C10H8N2Te2 (P21/c)

C10H8N2Te2 was modelled from C10H8N2S2 (P21/c) by replacing S by Te.

How was it computed?
Our DFT code relaxed the cell in rVV10, with our DFT code's soft PAW datasets, plane waves to 420 eV, Gaussian smearing of 0.02 eV. That geometry also served for the hybrid HSE06+D3(BJ) (our DFT code).

Computing times, on virtual CPUs of a shared AMD EPYC server
Method | k-points | One run
rVV10 (our DFT code) | 3×3×3 | 69 s on 1 CPU
r2SCAN+D3(BJ) (VASP) | 3×3×3 | not given
MS0 (VASP) | 3×3×3 | not given
HSE06+D3(BJ) (our DFT code) | 2×2×2 | 70 s on 2 CPUs
DD-r2SCANH (our DFT code) | 2×2×2 | 1.8 min on 2 CPUs
One run is the wall time to compute the 44-atom cell from scratch, at fixed geometry with those k-points, plus any analysis of its bands, orbitals and charges, which differs between methods. One run of DD-r2SCANH (our DFT code) leaves out the run for its permittivity.

An atom moved by 1.4 Å as the cell relaxed, so its bonds may not be those that it was built with. The cell's proportions changed by 107% as it relaxed. Spin-orbit coupling is left out of the properties listed below, though the crystal holds Te. The formation energy's elemental references include diamond-cubic C.

What does the calculation predict?
Method | Band gap (eV) | Formation energy (eV/atom) | Volume per atom (Å³) | Harmonic-mean electron mass (m_e)
rVV10 | 2.34 | 0.048 | 12.31 | 1.732
HSE06+D3(BJ) | 3.20 | n/a | n/a | n/a

In rVV10 the gap is nearly direct; the valence edge is mainly Te p and C p; the conduction edge is mainly C p. The hybrid DD-r2SCANH in our DFT code disagrees on the band gap, giving 4.10 eV. The machine-learned potential SevenNet-0+D3(BJ) has no result, as it relaxes the parent to another structure.

What is known of its stability?
At 0 K, rVV10 finds almost no stiffness against one strain. In rVV10 it is unstable against its elements.

Where are the atoms?
The crystal is monoclinic, P21/c (No. 14), with a = 6.205 Å, b = 6.826 Å, c = 14.213 Å, β = 115.9°. Its sites are H 4e (0.065, 0.932, 0.1171), 4e (0.158, 0.059, 0.2397), 4e (0.117, 0.621, 0.3693), 4e (0.504, 0.337, 0.4291); C 4e (0.070, 0.074, 0.1539), 4e (0.197, 0.221, 0.1188), 4e (0.402, 0.530, 0.0703), 4e (0.501, 0.190, 0.4582), 4e (0.400, 0.338, 0.0288); N 4e (0.294, 0.183, 0.0566); Te 4e (0.233, 0.521, 0.1703).